Relaxed structures: Sn4P3

In Sn4P3, every Sn atom was replaced by Li, Al, Zn or Ga. Each began in the structure of Sn4P3, and the atoms and the lattice relaxed within its symmetry.

Sn4P3 (R-3m), relaxed in rev-vdW-DF2 (VASP):
{"group": "R-3m", "cell": {"a": 3.995, "c": 35.75}, "sites": [["P", "3a", 0, 0, 0], ["P", "6c", 0, 0, 0.4287], ["Sn", "6c", 0, 0, 0.1337], ["Sn", "6c", 0, 0, 0.2895]]}

Al4P3 (R-3m), relaxed in rev-vdW-DF2 (VASP):
{"group": "R-3m", "cell": {"a": 3.6, "c": 31.871}, "sites": [["Al", "6c", 0, 0, 0.1342], ["Al", "6c", 0, 0, 0.2886], ["P", "3a", 0, 0, 0], ["P", "6c", 0, 0, 0.4259]]}

Ga4P3 (R-3m), unstable to distortion according to a learned potential, relaxed in rev-vdW-DF2 (VASP):
{"group": "R-3m", "cell": {"a": 3.692, "c": 31.393}, "sites": [["Ga", "6c", 0, 0, 0.1353], ["Ga", "6c", 0, 0, 0.2884], ["P", "3a", 0, 0, 0], ["P", "6c", 0, 0, 0.429]]}

Al4P3 (R-3m), held on the lattice of Sn4P3, relaxed in rev-vdW-DF2 (VASP):
{"group": "R-3m", "cell": {"a": 3.995, "c": 35.745}, "sites": [["Al", "6c", 0, 0, 0.0869], ["Al", "6c", 0, 0, 0.2991], ["P", "3a", 0, 0, 0], ["P", "6c", 0, 0, 0.4329]]}
